Relaxed structures: Cu2HgSiTe4

In Cu2HgSiTe4, one Si atom in 5 was replaced by Mo or Ru. All runs used one cell of 40 atoms, in which the atoms and the lattice relaxed.

Cu2HgSiTe4 (I-42m), relaxed in r2SCAN+D3(BJ)-ATM (our DFT code):
{"group": "I-42m", "cell": {"a": 6.117, "c": 11.799}, "sites": [["Cu", "4d", 0, 0.5, 0.25], ["Hg", "2a", 0, 0, 0], ["Si", "2b", 0, 0, 0.5], ["Te", "8i", 0.2292, 0.2292, 0.3648]]}

Cu2HgSiTe4 (I-42m), relaxed in vdW-DF (SIESTA):
{"group": "I-42m", "cell": {"a": 6.355, "c": 12.094}, "sites": [["Cu", "4d", 0, 0.5, 0.25], ["Hg", "2a", 0, 0, 0], ["Si", "2b", 0, 0, 0.5], ["Te", "8i", 0.2295, 0.2295, 0.3652]]}

Mo substituting for Si in Cu2HgSiTe4 (I-42m), 1 in 5, spin-polarized, relaxed in HSE06 (our DFT code):
{"group": "I-4", "cell": {"a": 13.781, "c": 11.958}, "sites": [["Cu", "2c", 0, 0.5, 0.25], ["Cu", "2d", 0, 0.5, 0.75], ["Cu", "8g", 0.0994, 0.7981, 0.7531], ["Cu", "8g", 0.1023, 0.798, 0.2456], ["Hg", "2a", 0, 0, 0], ["Hg", "8g", 0.0985, 0.3011, 0.5015], ["Mo", "2b", 0, 0, 0.5], ["Si", "8g", 0.1011, 0.3, 0.0011], ["Te", "8g", 0.0355, 0.6534, 0.8688], ["Te", "8g", 0.0477, 0.1404, 0.6374], ["Te", "8g", 0.0545, 0.1631, 0.1328], ["Te", "8g", 0.0633, 0.6463, 0.3663], ["Te", "8g", 0.2392, 0.2563, 0.8694]]}

Mo substituting for Si in Cu2HgSiTe4 (I-42m), 1 in 5, spin-polarized, relaxed in PBEsol (our DFT code):
{"group": "I-4", "cell": {"a": 13.637, "c": 11.785}, "sites": [["Cu", "2c", 0, 0.5, 0.25], ["Cu", "2d", 0, 0.5, 0.75], ["Cu", "8g", 0.0984, 0.7985, 0.7525], ["Cu", "8g", 0.1027, 0.7977, 0.2455], ["Hg", "2a", 0, 0, 0], ["Hg", "8g", 0.0982, 0.3005, 0.5024], ["Mo", "2b", 0, 0, 0.5], ["Si", "8g", 0.1011, 0.2997, 0.0014], ["Te", "8g", 0.0369, 0.6531, 0.865], ["Te", "8g", 0.0481, 0.1394, 0.6396], ["Te", "8g", 0.0537, 0.1613, 0.1368], ["Te", "8g", 0.0619, 0.6467, 0.3628], ["Te", "8g", 0.2409, 0.2564, 0.8659]]}

Mo substituting for Si in Cu2HgSiTe4 (I-42m), 1 in 5, spin-polarized, relaxed in r2SCAN (our DFT code):
{"group": "I-4", "cell": {"a": 13.765, "c": 11.89}, "sites": [["Cu", "2c", 0, 0.5, 0.25], ["Cu", "2d", 0, 0.5, 0.75], ["Cu", "8g", 0.0989, 0.7982, 0.7531], ["Cu", "8g", 0.1026, 0.7978, 0.2454], ["Hg", "2a", 0, 0, 0], ["Hg", "8g", 0.098, 0.3002, 0.5025], ["Mo", "2b", 0, 0, 0.5], ["Si", "8g", 0.1011, 0.3, 0.0011], ["Te", "8g", 0.0361, 0.6532, 0.8665], ["Te", "8g", 0.0478, 0.1399, 0.6401], ["Te", "8g", 0.0542, 0.1627, 0.1351], ["Te", "8g", 0.0627, 0.6464, 0.364], ["Te", "8g", 0.24, 0.2565, 0.8672]]}

Mo substituting for Si in Cu2HgSiTe4 (I-42m), 1 in 5, spin-polarized, relaxed in r2SCAN+D3(BJ)-ATM (our DFT code):
{"group": "I-4", "cell": {"a": 13.698, "c": 11.832}, "sites": [["Cu", "2c", 0, 0.5, 0.25], ["Cu", "2d", 0, 0.5, 0.75], ["Cu", "8g", 0.0989, 0.7982, 0.7532], ["Cu", "8g", 0.1027, 0.7976, 0.2451], ["Hg", "2a", 0, 0, 0], ["Hg", "8g", 0.0978, 0.3002, 0.5025], ["Mo", "2b", 0, 0, 0.5], ["Si", "8g", 0.1012, 0.3, 0.0011], ["Te", "8g", 0.0362, 0.6531, 0.8665], ["Te", "8g", 0.048, 0.14, 0.6404], ["Te", "8g", 0.0541, 0.1624, 0.1353], ["Te", "8g", 0.0626, 0.6464, 0.3638], ["Te", "8g", 0.2403, 0.2566, 0.8672]]}

Mo substituting for Si in Cu2HgSiTe4 (I-42m), 1 in 5, spin-polarized, relaxed in vdW-DF (SIESTA):
{"group": "I-4", "cell": {"a": 14.223, "c": 12.106}, "sites": [["Cu", "2c", 0, 0.5, 0.25], ["Cu", "2d", 0, 0.5, 0.75], ["Cu", "8g", 0.0983, 0.7992, 0.7527], ["Cu", "8g", 0.1029, 0.7974, 0.2454], ["Hg", "2a", 0, 0, 0], ["Hg", "8g", 0.0989, 0.302, 0.5032], ["Mo", "2b", 0, 0, 0.5], ["Si", "8g", 0.1015, 0.2998, 0.0011], ["Te", "8g", 0.0354, 0.6538, 0.8658], ["Te", "8g", 0.0482, 0.1392, 0.637], ["Te", "8g", 0.0538, 0.1624, 0.135], ["Te", "8g", 0.0623, 0.6465, 0.3646], ["Te", "8g", 0.2405, 0.2568, 0.8671]]}

Ru substituting for Si in Cu2HgSiTe4 (I-42m), 1 in 5, relaxed in HSE06 (our DFT code):
{"group": "I-4", "cell": {"a": 13.766, "c": 11.872}, "sites": [["Cu", "2c", 0, 0.5, 0.25], ["Cu", "2d", 0, 0.5, 0.75], ["Cu", "8g", 0.0982, 0.7993, 0.7502], ["Cu", "8g", 0.1021, 0.799, 0.2488], ["Hg", "2a", 0, 0, 0], ["Hg", "8g", 0.0989, 0.2987, 0.5044], ["Ru", "2b", 0, 0, 0.5], ["Si", "8g", 0.1005, 0.2995, 0.0006], ["Te", "8g", 0.0361, 0.6544, 0.8672], ["Te", "8g", 0.046, 0.1352, 0.6334], ["Te", "8g", 0.0541, 0.1629, 0.1336], ["Te", "8g", 0.0629, 0.6461, 0.3676], ["Te", "8g", 0.2384, 0.2554, 0.8681]]}

Ru substituting for Si in Cu2HgSiTe4 (I-42m), 1 in 5, relaxed in PBEsol (our DFT code):
{"group": "I-4", "cell": {"a": 13.628, "c": 11.702}, "sites": [["Cu", "2c", 0, 0.5, 0.25], ["Cu", "2d", 0, 0.5, 0.75], ["Cu", "8g", 0.0972, 0.7998, 0.7499], ["Cu", "8g", 0.1024, 0.7985, 0.2485], ["Hg", "2a", 0, 0, 0], ["Hg", "8g", 0.0987, 0.2982, 0.5067], ["Ru", "2b", 0, 0, 0.5], ["Si", "8g", 0.1013, 0.2993, 0.0008], ["Te", "8g", 0.0368, 0.6542, 0.8634], ["Te", "8g", 0.0468, 0.1347, 0.6365], ["Te", "8g", 0.0536, 0.1614, 0.1373], ["Te", "8g", 0.0609, 0.6466, 0.3646], ["Te", "8g", 0.241, 0.2554, 0.8647]]}

Ru substituting for Si in Cu2HgSiTe4 (I-42m), 1 in 5, relaxed in r2SCAN (our DFT code):
{"group": "I-4", "cell": {"a": 13.754, "c": 11.801}, "sites": [["Cu", "2c", 0, 0.5, 0.25], ["Cu", "2d", 0, 0.5, 0.75], ["Cu", "8g", 0.0975, 0.7995, 0.7501], ["Cu", "8g", 0.1024, 0.7988, 0.2487], ["Hg", "2a", 0, 0, 0], ["Hg", "8g", 0.0984, 0.2977, 0.5067], ["Ru", "2b", 0, 0, 0.5], ["Si", "8g", 0.101, 0.2995, 0.0006], ["Te", "8g", 0.0362, 0.6543, 0.8649], ["Te", "8g", 0.0463, 0.1346, 0.6364], ["Te", "8g", 0.054, 0.1625, 0.1358], ["Te", "8g", 0.062, 0.6463, 0.3657], ["Te", "8g", 0.2397, 0.2555, 0.866]]}

Ru substituting for Si in Cu2HgSiTe4 (I-42m), 1 in 5, relaxed in r2SCAN+D3(BJ)-ATM (our DFT code):
{"group": "I-4", "cell": {"a": 13.689, "c": 11.742}, "sites": [["Cu", "2c", 0, 0.5, 0.25], ["Cu", "2d", 0, 0.5, 0.75], ["Cu", "8g", 0.0975, 0.7995, 0.7502], ["Cu", "8g", 0.1024, 0.7987, 0.2484], ["Hg", "2a", 0, 0, 0], ["Hg", "8g", 0.0984, 0.2978, 0.5069], ["Ru", "2b", 0, 0, 0.5], ["Si", "8g", 0.1012, 0.2995, 0.0006], ["Te", "8g", 0.0362, 0.6543, 0.8648], ["Te", "8g", 0.0465, 0.1348, 0.6367], ["Te", "8g", 0.054, 0.1624, 0.1359], ["Te", "8g", 0.0618, 0.6464, 0.3655], ["Te", "8g", 0.2401, 0.2555, 0.8659]]}

Ru substituting for Si in Cu2HgSiTe4 (I-42m), 1 in 5, relaxed in vdW-DF (SIESTA):
{"group": "I-4", "cell": {"a": 14.201, "c": 12.04}, "sites": [["Cu", "2c", 0, 0.5, 0.25], ["Cu", "2d", 0, 0.5, 0.75], ["Cu", "8g", 0.097, 0.8003, 0.749], ["Cu", "8g", 0.1028, 0.7975, 0.2482], ["Hg", "2a", 0, 0, 0], ["Hg", "8g", 0.0986, 0.2993, 0.5096], ["Ru", "2b", 0, 0, 0.5], ["Si", "8g", 0.1019, 0.2994, 0.0006], ["Te", "8g", 0.035, 0.6551, 0.864], ["Te", "8g", 0.0475, 0.1345, 0.6359], ["Te", "8g", 0.0539, 0.1626, 0.1355], ["Te", "8g", 0.0611, 0.6463, 0.367], ["Te", "8g", 0.2412, 0.2555, 0.867]]}
